Relaxed structures: Ba3NbCr2O9

One point defect at a time was put into Ba3NbCr2O9: Cr vacancy; Nb-on-Cr antisite; Ba vacancy (site 2 of 2). The perfect cell has 30 atoms. Its lattice was held, and the atoms relaxed.

Ba3NbCr2O9 (P-3m1), spin-polarized, relaxed in r2SCAN:
{"group": "P-3m1", "cell": {"a": 5.635, "c": 6.917}, "sites": [["Ba", "1a", 0, 0, 0], ["Ba", "2d", "1/3", "2/3", 0.674], ["Cr", "2d", "1/3", "2/3", 0.1586], ["Nb", "1b", 0, 0, 0.5], ["O", "3e", 0, 0.5, 0], ["O", "6i", 0.1673, 0.3347, 0.3325]]}

Ba3NbCr2O9 (P-3m1), spin-polarized, relaxed in PBEsol:
{"group": "P-3m1", "cell": {"a": 5.581, "c": 6.848}, "sites": [["Ba", "1a", 0, 0, 0], ["Ba", "2d", "1/3", "2/3", 0.6734], ["Cr", "2d", "1/3", "2/3", 0.1569], ["Nb", "1b", 0, 0, 0.5], ["O", "3e", 0, 0.5, 0], ["O", "6i", 0.1685, 0.3369, 0.331]]}

Ba3NbCr2O9 (P-3m1), spin-polarized, relaxed in r2SCAN+rVV10:
{"group": "P-3m1", "cell": {"a": 5.617, "c": 6.895}, "sites": [["Ba", "1a", 0, 0, 0], ["Ba", "2d", "1/3", "2/3", 0.3261], ["Cr", "2d", "1/3", "2/3", 0.8415], ["Nb", "1b", 0, 0, 0.5], ["O", "3e", 0, 0.5, 0], ["O", "6i", 0.1676, 0.3352, 0.6677]]}

A neutral Cr vacancy in Ba3NbCr2O9 (P-3m1), 30-atom cell, spin-polarized, relaxed in r2SCAN:
29
Lattice="5.6354 0 0 -2.8177 4.8804 0 0 0 13.8337" pbc="T T T"
Cr 2.818 1.627 1.096
O 1.483 0.856 2.143
O 4.153 0.856 2.143
O 2.818 3.168 2.143
Ba 0 3.254 2.327
Nb 0 0 3.474
O 0 1.558 4.478
O -1.468 4.101 4.478
O 1.468 4.101 4.478
Ba 2.818 1.627 4.583
Ba 0 0 6.794
O 2.818 0.16 7.188
O 1.547 2.36 7.188
O 4.088 2.36 7.188
Cr 2.818 1.627 7.952
O 1.422 0.821 9.28
O 4.214 0.821 9.28
O 2.818 3.239 9.28
Ba 0 3.254 9.26
Nb 0 0 10.407
O 0 1.636 11.548
O -1.401 4.062 11.548
O 1.401 4.062 11.548
Ba 2.818 1.627 11.583
Cr 0 3.254 12.762
Ba 0 0 13.828
O -1.403 2.443 13.789
O 1.403 2.443 13.789
O 0 4.874 13.789

A neutral Cr vacancy in Ba3NbCr2O9 (P-3m1), 30-atom cell, spin-polarized, relaxed in PBEsol:
29
Lattice="5.5807 0 0 -2.7903 4.833 0 0 0 13.6961" pbc="T T T"
Cr 2.79 1.611 1.059
O 1.468 0.848 2.115
O 4.113 0.848 2.115
O 2.79 3.138 2.115
Ba 0 3.222 2.336
Nb 0 0 3.427
O 0 1.556 4.439
O -1.443 4.055 4.439
O 1.443 4.055 4.439
Ba 2.79 1.611 4.552
Ba 0 0 6.703
O 2.79 0.138 7.097
O 1.514 2.348 7.097
O 4.066 2.348 7.097
Cr 2.79 1.611 7.873
Ba 0 3.222 9.137
O 1.411 0.815 9.203
O 4.17 0.815 9.203
O 2.79 3.204 9.203
Nb 0 0 10.296
O 0 1.64 11.46
Ba 2.79 1.611 11.452
O -1.37 4.013 11.46
O 1.37 4.013 11.46
Cr 0 3.222 12.643
O -1.384 2.423 13.649
O 1.384 2.423 13.649
O 0 4.821 13.649
Ba 0 0 13.692

A neutral Nb-on-Cr antisite in Ba3NbCr2O9 (P-3m1), 30-atom cell, spin-polarized, relaxed in r2SCAN:
30
Lattice="5.6354 0 0 -2.8177 4.8804 0 0 0 13.8337" pbc="T T T"
O 2.818 0 0.002
O -1.409 2.44 0.002
O 1.409 2.44 0.002
Cr 2.818 1.627 1.058
Ba 0 3.254 2.134
O 1.406 0.811 2.329
O 4.23 0.811 2.329
O 2.818 3.257 2.329
Nb 0 0 3.347
O 0 1.627 4.627
Ba 2.818 1.627 4.595
O -1.409 4.067 4.627
O 1.409 4.067 4.627
Nb 0 3.254 5.84
O -1.407 2.441 6.909
O 1.407 2.441 6.909
O 0 4.879 6.909
Ba 0 0 6.987
Cr 2.818 1.627 8.112
O 1.409 0.814 9.209
O 4.226 0.814 9.209
O 2.818 3.253 9.209
Ba 0 3.254 9.294
Nb 0 0 10.407
O 0 1.621 11.51
O -1.414 4.07 11.51
O 1.414 4.07 11.51
Ba 2.818 1.627 11.626
Cr 0 3.254 12.732
Ba 0 0 13.784

A neutral Nb-on-Cr antisite in Ba3NbCr2O9 (P-3m1), 30-atom cell, spin-polarized, relaxed in PBEsol:
30
Lattice="5.5807 0 0 -2.7903 4.833 0 0 0 13.6961" pbc="T T T"
Cr 2.79 1.611 1.048
Ba 0 3.222 2.116
O 1.407 0.812 2.278
O 4.174 0.812 2.278
O 2.79 3.208 2.278
Nb 0 0 3.305
Ba 2.79 1.611 4.542
O 0 1.61 4.574
O -1.396 4.028 4.574
O 1.396 4.028 4.574
Nb 0 3.222 5.784
Ba 0 0 6.919
O 2.79 0.012 6.854
O 1.406 2.41 6.854
O 4.175 2.41 6.854
Cr 2.79 1.611 8.03
O 1.404 0.811 9.12
O 4.177 0.811 9.12
O 2.79 3.212 9.12
Ba 0 3.222 9.206
Nb 0 0 10.309
O 0 1.621 11.416
O -1.387 4.023 11.416
O 1.387 4.023 11.416
Ba 2.79 1.611 11.508
Cr 0 3.222 12.612
Ba 0 0 13.648
O 2.79 0 13.694
O -1.395 2.417 13.694
O 1.395 2.417 13.694

A neutral Ba vacancy (site 2 of 2) in Ba3NbCr2O9 (P-3m1), 30-atom cell, spin-polarized, relaxed in PBEsol:
29
Lattice="5.5807 0 0 -2.7903 4.833 0 0 0 13.6961" pbc="T T T"
Ba 0 0 0.059
Cr 2.79 1.611 1.207
O 1.42 0.82 2.254
O 4.16 0.82 2.254
O 2.79 3.193 2.254
Nb 0 0 3.335
Ba 2.79 1.611 4.519
O 0 1.631 4.616
O -1.378 4.018 4.616
O 1.378 4.018 4.616
Cr 0 3.222 5.635
Ba 0 0 6.826
O 2.79 0.019 6.845
O 1.412 2.407 6.845
O 4.169 2.407 6.845
Cr 2.79 1.611 7.88
O 1.415 0.817 9.108
O 4.166 0.817 9.108
Ba 0 3.222 9.085
O 2.79 3.199 9.108
Nb 0 0 10.3
O 0 1.622 11.445
Ba 2.79 1.611 11.443
O -1.385 4.022 11.445
O 1.385 4.022 11.445
Cr 0 3.222 12.797
O -1.366 2.433 13.67
O 1.366 2.433 13.67
O 0 4.799 13.67
